Ag2In2IClBr2 (P4mm)

Ag2In2IClBr2 was modelled from TlInClBr (P4mm; itself made from TlBr by substitution) by replacing 50% of the Cl by I in an ordered pattern, then replacing Tl by Ag.

Structure relaxed by PBE in the program Quantum ESPRESSO. Also run on that structure: the hybrid PBE0 (our DFT code). Relaxed separately: the machine-learned potential PET-OMat-S.

An atom moved by 1.8 Å as the cell relaxed, so its bonds may not be those that it was built with. A machine-learned potential finds that this structure, once disturbed, distorts and gains at least 17 meV per atom. Spin-orbit coupling is left out of the properties listed below, though the crystal holds I. The formation energy's elemental references include the Br2 molecule and the I2 molecule.

data_Ag2In2IClBr2
_symmetry_space_group_name_H-M 'P4mm'
_symmetry_Int_Tables_number 99
_cell_length_a 5.532
_cell_length_b 5.532
_cell_length_c 9.758
_cell_angle_alpha 90
_cell_angle_beta 90
_cell_angle_gamma 90
loop_
_atom_site_label
_atom_site_fract_x
_atom_site_fract_y
_atom_site_fract_z
I1 0 0 0.1031
Cl1 0.5 0.5 0.2092
Br1 0 0 0.639
Br2 0.5 0.5 0.6425
In1 0 0.5 0.4975
Ag1 0 0.5 0.2056

At 0 K, PBE in our DFT code finds almost no stiffness against one strain.

Method | Band gap (eV) | Formation energy (eV/atom) | Volume per atom (Å³) | Harmonic-mean electron mass (m_e)
PBE | 1.11 | −0.528 | 37.32 | 0.411
PBE0 | 2.75 | n/a | n/a | n/a
PET-OMat-S | n/a | −0.576 | 37.73 | n/a

In PBE the gap is indirect; the valence edge is mainly Cl p and Ag d; the conduction edge is mainly In p and Ag s. LDA in the program VASP disagrees on the volume per atom, giving 30.93 Å³. Local-orbital PBEsol in the program SIESTA disagrees on the volume per atom, giving 33.09 Å³.

Computing times, on virtual CPUs of a shared Intel Xeon (Granite Rapids) server
Method | k-points | One run
PBE (Quantum ESPRESSO) | 4×4×3 | not given
r2SCAN (our DFT code) | 4×4×3 | 31 s on 1 CPU
PBE0 (our DFT code) | 2×2×2 | 3 min on 1 CPU
PET-OMat-S | n/a | under 1 s on 1 CPU
One run is the wall time to compute the 8-atom cell from scratch, at fixed geometry with those k-points, plus any analysis of its bands, orbitals and charges, which differs between methods.